Relaxed structures: Sb2SSeI2

The amount of Pb in Sb2SSeI2 was varied, by putting it in place of one Sb atom (5-fold site) in cells of 24 and 12 atoms. In each cell the atoms and the lattice relaxed.

Pb substituting for Sb (5-fold site) in Sb2SSeI2 (P21/m), 12.5% Pb, relaxed in PBE+D3(BJ):
24
Lattice="0 8.1324 0 -8.6297 0 -0.0787 0.0946 -4.0662 10.2671" pbc="T T T"
S -1.385 3.05 0.487
S -1.351 7.116 0.501
Sb -7.593 3.05 1.117
Sb -7.557 7.116 1.119
I -4.571 1.055 1.695
I -4.571 5.044 1.695
I -0.031 1.031 3.338
I -0.031 5.068 3.338
Pb -2.912 -1.017 3.537
Sb -3.147 3.05 3.848
Se -5.707 3.05 4.549
Se -5.71 -1.017 4.595
Se -2.752 1.088 5.683
Se -2.752 5.011 5.683
Sb -5.265 0.985 6.386
Sb -5.265 5.114 6.386
I -8.518 -1.017 6.891
I -8.436 3.05 6.885
I -4.133 -1.017 8.535
I -4.172 3.05 8.642
Sb -1.03 -3.048 9.012
Sb -1.03 1.015 9.012
S -7.25 -3.047 9.664
S -7.25 1.014 9.664

Pb substituting for Sb (5-fold site) in Sb2SSeI2 (P21/m), 25% Pb, relaxed in PBE+D3(BJ):
12
Lattice="0 4.0321 0 8.8253 0 0.0083 -0.0078 0 -10.2922" pbc="T T T"
S 7.356 3.024 -9.843
Sb 0.948 3.024 -9.114
I 3.888 1.008 -8.418
I 8.748 1.008 -6.898
Pb 5.86 3.024 -6.621
Se 2.991 3.024 -5.644
Se 6.074 1.008 -4.505
Sb 3.591 1.008 -3.916
I 0.158 3.024 -3.294
I 4.373 3.024 -1.581
Sb 7.68 1.008 -1.339
S 1.239 1.008 -0.53
